Crystal record: Pt2CoIn (P4/mmm)

Pt2CoIn was derived from Pd2AuIn (P4/mmm) by replacing Pd by Pt, then replacing Au by Co.

Method
Structure relaxed by r2SCAN in our DFT code. Relaxed separately: the hybrid HSE06 (our DFT code), PBEsol (our DFT code) and the machine-learned potential PET-OMat-S.

Computing times, on virtual CPUs of a shared AMD EPYC server
Method | k-points | One run
r2SCAN (our DFT code) | 9×9×9 | 63 s on 1 CPU
PBEsol (our DFT code) | 9×9×9 | 37 s on 1 CPU
MS1 (VASP) | 9×9×9 | not given
r2SCAN (our DFT code, second run) | 9×9×9 | 87 s on 1 CPU
HSE06 (our DFT code) | 7×7×7 | 36 s on 4 CPUs
PET-OMat-S | n/a | under 1 s on 1 CPU
PBEsol+DMFT (w2dynamics) | 14×14×14 | not given
One run is the wall time to compute the 4-atom cell from scratch, at fixed geometry with those k-points, plus any analysis of its bands, orbitals and charges, which differs between methods. DMFT's k-points and times are for primitive cells, which can have fewer atoms, and one run covers its bands and all the iterations of its loop.

r2SCAN tends to overstate a metal's moments. HSE06 tends to make a metal's bands too wide and its moments too large, so a GGA is often nearer to measurement. The density of states is a broadened average over interpolated bands, and can be 20% or more from the value at the Fermi level itself. Bulk Pt2CoIn was computed with parallel spins. At its relaxed geometry under PBEsol, the lower of two antiparallel starts ends about 35 meV per magnetic atom higher, and no other order was tried. That test may not hold for r2SCAN, which finds much larger moments.

Structure
The crystal is tetragonal (P4/mmm). Its primitive cell in fractional coordinates:
a, b, c = 4.032, 4.032, 3.82 Å; α, β, γ = 90°, 90°, 90°
Pt 0 0.5 0.5
Pt 0.5 0 0.5
In 0.5 0.5 0
Co 0 0 0

Properties
Property | Method and value
Formation energy (eV/atom) | r2SCAN gives −0.284, HSE06 gives −0.546, PBEsol gives −0.182, PET-OMat-S gives −0.188
Spin moment per atom (μB) | r2SCAN gives 0.55, HSE06 gives 0.53, PBEsol gives 0.46
Volume per atom (Å³) | r2SCAN gives 15.52, HSE06 gives 15.69, PBEsol gives 14.99, PET-OMat-S gives 15.67
Bulk modulus (GPa) | HSE06 gives 179, PBEsol gives 206, PET-OMat-S gives 162
Density of states at E_F (states/eV per atom) | r2SCAN gives 0.55, HSE06 gives 0.32, PBEsol gives 1.10
Shear modulus (GPa) | HSE06 gives 62, PBEsol gives 75, PET-OMat-S gives 56

It has no band gap in r2SCAN. It has none in HSE06 either. Dynamical mean-field theory (PBEsol+DMFT in w2dynamics; U = 7.3 eV and J = 0.88 eV on Co d) describes the paramagnet at 600 K. Such results depend on U and J. The paramagnet is a bad metal, in which d electrons of Co scatter too strongly to form quasiparticles, so it has no mass enhancement. It has unscreened d moments of up to 1.9 μB.

Stability
At 0 K, r2SCAN finds no imaginary vibration at the zone centre.